Computed properties of HfTi2NbN4 (Pmm2)

The starting structure is that of TiN (Fm-3m), with 1/4 of the Ti replaced by Nb and 1/4 of the Ti replaced by Hf in one ordered arrangement.

How was it computed?
PBE: plane-wave DFT (VASP), gave the structure
MACE-MPA-0: machine-learned potential, relaxed for itself

Computing times, on virtual CPUs of a shared server
Method | k-points | One run
PBE (VASP) | 12×8×6 | 3.1 min on 2 CPUs
r2SCAN+rVV10 (VASP) | 12×8×6 | 4.5 min on 4 CPUs
MACE-MPA-0 | n/a | under 1 s on 1 CPU
One run is the wall time to compute the 8-atom cell from scratch, at fixed geometry with those k-points, plus any analysis of its bands, orbitals and charges, which differs between methods.

The density of states is a broadened average over interpolated bands, and can be 20% or more from the value at the Fermi level itself. The k-mesh alone can make changes of about 3% in the density of states, so its trend here is hardly resolved.

Where are the atoms?
The crystal is orthorhombic (Pmm2). Its primitive cell in JSON:
{"lattice_angstrom": [[3.081, 0.0, 0.0], [0.0, 4.3901, 0.0], [0.0, 0.0, 6.1955]], "species": ["N", "N", "N", "N", "Ti", "Ti", "Nb", "Hf"], "fractional": [[0.0, 0.5, 0.492], [0.0, 0.5, 0.0121], [0.5, 0.0, 0.2429], [0.5, 0.0, 0.7564], [0.0, 0.0, 0.0003], [0.5, 0.5, 0.2366], [0.5, 0.5, 0.7623], [0.0, 0.0, 0.4975]]}

What is known of its stability?
At 0 K, MACE-MPA-0 finds no imaginary vibration in a supercell of 32 atoms.

What does the calculation predict?
Formation energy (eV/atom): PBE gives −1.555, MACE-MPA-0 gives −1.581
Volume per atom (Å³): PBE gives 10.47, MACE-MPA-0 gives 10.50
Bulk modulus (GPa): MACE-MPA-0 gives 257
Density of states at E_F (states/eV per atom): PBE gives 0.40

It has no band gap in PBE, and the states at the Fermi level are mainly Ti d and Nb d.